Relaxed structures: BiSI

In BiSI, every S atom was replaced by O or Se. Each began in the structure of BiSI, and the atoms and the lattice relaxed within its symmetry.

BiSI (Pnma), relaxed in r2SCAN+D3(BJ) (VASP):
{"group": "Pnma", "cell": {"a": 8.595, "b": 4.172, "c": 10.395}, "sites": [["Bi", "4c", 0.1282, 0.75, 0.1235], ["I", "4c", 0.0101, 0.75, 0.6718], ["S", "4c", 0.1592, 0.25, 0.953]]}

BiSI (Pnma), relaxed in PBE+D3(BJ) (Quantum ESPRESSO):
{"group": "Pnma", "cell": {"a": 8.453, "b": 4.161, "c": 10.206}, "sites": [["Bi", "4c", 0.138, 0.75, 0.1228], ["I", "4c", 0.0078, 0.75, 0.6685], ["S", "4c", 0.1615, 0.25, 0.9475]]}

BiSI (Pnma), relaxed in r2SCAN+rVV10 (VASP):
{"group": "Pnma", "cell": {"a": 8.582, "b": 4.174, "c": 10.385}, "sites": [["Bi", "4c", 0.1297, 0.75, 0.1233], ["I", "4c", 0.0097, 0.75, 0.6718], ["S", "4c", 0.1595, 0.25, 0.9523]]}

BiSI (Pnma), relaxed in PBEsol+D3 (SIESTA):
{"group": "Pnma", "cell": {"a": 8.337, "b": 4.215, "c": 9.847}, "sites": [["Bi", "4c", 0.1504, 0.75, 0.1212], ["I", "4c", 0.0024, 0.25, 0.3344], ["S", "4c", 0.1602, 0.25, 0.9402]]}

BiOI (Pnma), relaxed in r2SCAN+D3(BJ) (VASP):
{"group": "Pnma", "cell": {"a": 7.585, "b": 4.031, "c": 10.045}, "sites": [["Bi", "4c", 0.1681, 0.75, 0.069], ["I", "4c", 0.0526, 0.25, 0.3269], ["O", "4c", 0.1093, 0.25, 0.9747]]}

BiOI (Pnma), relaxed in PBE+D3(BJ) (Quantum ESPRESSO):
{"group": "Pnma", "cell": {"a": 7.579, "b": 4.017, "c": 9.931}, "sites": [["Bi", "4c", 0.1687, 0.75, 0.0727], ["I", "4c", 0.0459, 0.25, 0.3279], ["O", "4c", 0.1142, 0.25, 0.97]]}

BiOI (Pnma), relaxed in r2SCAN+rVV10 (VASP):
{"group": "Pnma", "cell": {"a": 7.591, "b": 4.019, "c": 10.011}, "sites": [["Bi", "4c", 0.1684, 0.75, 0.0691], ["I", "4c", 0.0508, 0.25, 0.3267], ["O", "4c", 0.1106, 0.25, 0.9731]]}

BiOI (Pnma), relaxed in PBEsol+D3 (SIESTA):
{"group": "Pnma", "cell": {"a": 7.543, "b": 3.998, "c": 9.697}, "sites": [["Bi", "4c", 0.1697, 0.75, 0.0757], ["I", "4c", 0.0409, 0.25, 0.3282], ["O", "4c", 0.1189, 0.25, 0.9638]]}

BiSeI (Pnma), relaxed in r2SCAN+D3(BJ) (VASP):
{"group": "Pnma", "cell": {"a": 8.805, "b": 4.23, "c": 10.691}, "sites": [["Bi", "4c", 0.1242, 0.75, 0.1288], ["I", "4c", 0.0156, 0.75, 0.6741], ["Se", "4c", 0.1689, 0.25, 0.952]]}

BiSeI (Pnma), relaxed in r2SCAN+rVV10 (VASP):
{"group": "Pnma", "cell": {"a": 8.794, "b": 4.23, "c": 10.691}, "sites": [["Bi", "4c", 0.1255, 0.75, 0.1286], ["I", "4c", 0.0156, 0.75, 0.6742], ["Se", "4c", 0.1692, 0.25, 0.9515]]}

BiSeI (Pnma), relaxed in PBEsol+D3 (SIESTA):
{"group": "Pnma", "cell": {"a": 8.57, "b": 4.236, "c": 10.258}, "sites": [["Bi", "4c", 0.1433, 0.75, 0.129], ["I", "4c", 0.0058, 0.75, 0.6672], ["Se", "4c", 0.1701, 0.25, 0.9417]]}

BiSeI (Pnma), held on the lattice of BiSI, relaxed in r2SCAN+D3(BJ) (VASP):
{"group": "Pnma", "cell": {"a": 8.594, "b": 4.173, "c": 10.395}, "sites": [["Bi", "4c", 0.1357, 0.75, 0.1284], ["I", "4c", 0.0119, 0.75, 0.6693], ["Se", "4c", 0.169, 0.25, 0.9454]]}

BiSeI (Pnma), held on the lattice of BiSI, relaxed in PBE+D3(BJ) (Quantum ESPRESSO):
{"group": "Pnma", "cell": {"a": 8.454, "b": 4.16, "c": 10.207}, "sites": [["Bi", "4c", 0.146, 0.75, 0.1278], ["I", "4c", 0.0098, 0.75, 0.6665], ["Se", "4c", 0.1704, 0.25, 0.9395]]}

BiSeI (Pnma), held on the lattice of BiSI, relaxed in r2SCAN+rVV10 (VASP):
{"group": "Pnma", "cell": {"a": 8.583, "b": 4.174, "c": 10.384}, "sites": [["Bi", "4c", 0.137, 0.75, 0.1283], ["I", "4c", 0.0117, 0.75, 0.6692], ["Se", "4c", 0.1691, 0.25, 0.9448]]}

BiSeI (Pnma), held on the lattice of BiSI, relaxed in PBEsol+D3 (SIESTA):
{"group": "Pnma", "cell": {"a": 8.34, "b": 4.213, "c": 9.853}, "sites": [["Bi", "4c", 0.1562, 0.75, 0.1284], ["I", "4c", 0.0018, 0.75, 0.6636], ["Se", "4c", 0.1684, 0.25, 0.9354]]}
